Monoclinic Ti4CoNiCu2 from first principles

This crystal was built from Ti2CoCu (P4/nmm; itself made from TiCu by substitution) by making a 2 + 2 superlattice of Co and Ni (100) planes.

The geometry is from PBE (VASP, 500 eV cutoff) under symmetry constraints. Values from the machine-learned potential PET-OMat-S follow a separate relaxation.

Computing times, on virtual CPUs of a shared server
Method | k-points | One run
PBE (VASP) | 11×5×3 | 6.3 min on 16 CPUs
PET-OMat-S | n/a | under 1 s on 1 CPU
One run is the wall time to compute the 16-atom cell from scratch, at fixed geometry with those k-points, plus any analysis of its bands, orbitals and charges, which differs between methods.

The density of states is a broadened average over interpolated bands, and can be 20% or more from the value at the Fermi level itself. The spins were started parallel, and another order may lie lower.

Property | PBE | PET-OMat-S
Formation energy (eV/atom) | −0.177 | −0.199
Spin moment per atom (μB) | 0.14 | n/a
Volume per atom (Å³) | 14.01 | 13.89
Bulk modulus (GPa) | n/a | 137
Density of states within 0.4 eV of E_F (states/eV per atom) | 0.93 | n/a

It has no band gap in PBE.

At 0 K, PET-OMat-S finds no imaginary vibration in a supercell of 32 atoms.

data_Ti4CoNiCu2
_symmetry_space_group_name_H-M 'P21/m'
_symmetry_Int_Tables_number 11
_cell_length_a 6.15
_cell_length_b 3.081
_cell_length_c 11.834
_cell_angle_alpha 90
_cell_angle_beta 90.29
_cell_angle_gamma 90
loop_
_atom_site_label
_atom_site_fract_x
_atom_site_fract_y
_atom_site_fract_z
Ti1 0.1265 0.75 0.3271
Ti2 0.3695 0.25 0.6657
Ti3 0.38 0.25 0.1817
Ti4 0.8737 0.25 0.1812
Ni1 0.3675 0.25 0.4415
Co1 0.1058 0.75 0.5638
Cu1 0.1246 0.75 0.0574
Cu2 0.6266 0.75 0.0547